Relaxed structures: Ga3Al3AsP5

Shear strain was applied to Ga3Al3AsP5 between [100] and [001]. The strain is the decrease of the right angle between them, in hundredths of a radian. Indices refer to the conventional cell of the ordered crystal (P1). On the tetragonal axes of the simpler crystal in which P and As aren't told apart, [001] is of the type <111> and [100] is of the type <110>. Only the atoms relaxed in the strained cells.

Ga3Al3AsP5 (P1), +1.5% shear strain between [100] and [001], relaxed in PBE (VASP):
12
Lattice="5.5404 0.0408 -0.0009 2.7852 1.9739 -5.8794 0.0582 7.8463 0.0017" pbc="T T T"
Ga 8.315 2.015 -5.875
P 4.214 7.877 -5.866
Al 2.86 5.909 -5.829
Ga 5.611 3.961 -3.966
P 6.937 1.982 -3.927
P 6.969 5.948 -3.925
Al 5.589 7.893 -3.924
Al 2.749 1.938 -1.966
As 4.188 3.935 -1.951
Ga 2.785 5.949 -1.954
P 4.214 7.874 -1.964
P 1.398 1.956 -0.005

Ga3Al3AsP5 (P1), +3% shear strain between [100] and [001], relaxed in PBE (VASP):
12
Lattice="5.5404 0.0825 -0.0008 2.7998 1.9947 -5.8794 0.1169 7.8463 0.0017" pbc="T T T"
Ga 8.33 2.082 -5.875
P 4.274 7.902 -5.866
Al 2.903 5.937 -5.828
Ga 5.64 4.009 -3.966
P 6.951 2.029 -3.927
P 7.013 5.995 -3.925
Al 5.648 7.94 -3.924
Al 2.762 1.964 -1.966
As 4.218 3.959 -1.951
Ga 2.83 5.975 -1.954
P 4.273 7.899 -1.964
P 1.412 1.961 -0.004

Ga3Al3AsP5 (P1), +4.5% shear strain between [100] and [001], relaxed in PBE (VASP):
12
Lattice="5.5404 0.1241 -0.0008 2.8144 2.0156 -5.8794 0.1756 7.8463 0.0017" pbc="T T T"
Ga 8.344 2.15 -5.875
P 4.334 7.928 -5.866
Al 2.947 5.965 -5.828
Ga 5.669 4.057 -3.966
P 6.966 2.075 -3.927
P 7.058 6.042 -3.924
Al 5.706 7.988 -3.924
Al 2.775 1.991 -1.966
As 4.249 3.983 -1.951
Ga 2.875 6.001 -1.955
P 4.331 7.925 -1.965
P 1.426 1.967 -0.004
